Relaxed structures: YB2C2

In YB2C2, one B atom in 12 was replaced by N, O or Cl. All runs used one cell of 30 atoms, in which the atoms and the lattice relaxed.

YB2C2 (C2/m), relaxed in PBE (VASP):
{"group": "C2/m", "cell": {"a": 7.561, "b": 7.572, "c": 3.576, "beta": 90.08}, "sites": [["B", "4h", 0, 0.1368, 0.5], ["B", "4i", 0.1367, 0.5, 0.4996], ["C", "4h", 0, 0.3382, 0.5], ["C", "4i", 0.1618, 0, 0.4997], ["Y", "4e", 0.25, 0.25, 0]]}

N substituting for B in YB2C2 (C2/m), 1 in 12, relaxed in PBE (VASP):
30
Lattice="5.3156 0.0126 3.639 0.0126 5.3156 3.639 -5.3077 -5.3077 3.6087" pbc="T T T"
Y 0.015 0.007 0.063
C 0.877 1.808 1.854
Y -2.688 -2.655 3.568
Y 0.018 -0.014 3.611
Y 2.671 2.679 3.702
C -1.735 -4.387 5.194
B -3.333 -4.53 5.399
B 0.753 -1.898 5.421
C -3.518 -0.866 5.447
B -1.938 -0.793 5.442
C 1.816 -0.836 5.399
B 3.394 -0.709 5.432
B -3.444 0.714 5.442
B 1.942 0.743 5.432
C -1.816 0.836 5.396
C 3.534 0.883 5.425
C 0.869 1.811 5.442
B -0.731 1.921 5.416
C -0.84 3.52 5.442
C 1.848 4.499 5.396
C 0.786 -3.469 5.487
B -4.58 -1.928 5.455
C -0.817 -1.866 5.487
B 4.602 1.951 5.522
B 0.758 3.41 5.457
C 4.472 3.541 5.493
N -0.759 -3.41 5.734
Y 0.009 -0.024 7.207
Y 2.65 2.682 7.25
B -1.866 -0.669 9.038

O substituting for B in YB2C2 (C2/m), 1 in 12, relaxed in PBE (VASP):
30
Lattice="5.3796 -0.0492 3.6228 -0.0492 5.3796 3.6228 -5.355 -5.355 3.6596" pbc="T T T"
C 0.863 1.826 1.909
B 1.904 0.697 2.021
Y -2.667 -2.557 3.664
Y -0.001 -0.077 3.708
C -1.795 0.92 5.173
B -0.739 1.975 5.331
C 1.813 -0.902 5.424
B 3.438 -0.763 5.414
B -1.908 -0.631 5.417
B 1.951 0.724 5.414
B -3.345 0.806 5.417
C 3.556 0.842 5.439
C 0.864 1.817 5.428
C -0.898 3.578 5.428
B 0.671 -2.044 5.54
C -3.535 -0.821 5.479
B 4.63 1.916 5.515
B 0.701 3.416 5.453
C 4.492 3.528 5.531
C 1.073 -3.551 5.618
B -4.619 -1.904 5.57
C -0.837 -1.641 5.618
C 1.774 4.489 5.588
B 3.362 4.569 5.644
C -1.835 -4.549 5.76
Y 0.058 -5.233 7.206
Y -2.519 -2.656 7.206
Y 0.109 -0.002 7.286
Y 2.588 2.664 7.331
O -1.497 1.217 8.01

Cl substituting for B in YB2C2 (C2/m), 1 in 12, relaxed in PBE (VASP):
30
Lattice="5.4181 -0.0909 3.699 -0.0909 5.4181 3.699 -5.3221 -5.3221 3.7074" pbc="T T T"
C 0.861 1.833 1.973
B 1.897 0.677 2.119
Y -2.869 -2.317 3.661
Y -0.007 -0.096 3.775
C -1.815 0.939 5.188
B -0.76 1.994 5.421
C 1.853 -0.902 5.451
B 3.493 -0.785 5.474
B -1.89 -0.599 5.518
B 1.969 0.739 5.474
C 3.584 0.829 5.526
B -3.354 0.865 5.518
C 0.855 1.821 5.52
C -0.934 3.61 5.52
B 0.699 -2.055 5.563
C -3.523 -0.768 5.644
B 4.656 1.901 5.623
B 0.671 3.426 5.551
C 1.16 -3.546 5.709
B -4.616 -1.862 5.714
C -0.791 -1.595 5.709
C 4.497 3.525 5.672
C 1.746 4.501 5.68
B 3.341 4.561 5.818
C -1.833 -4.587 6.118
Y 0.159 -5.269 7.372
Y -2.515 -2.595 7.372
Y 0.347 -0.206 7.36
Y 2.567 2.656 7.474
Cl -1.388 1.366 8.053
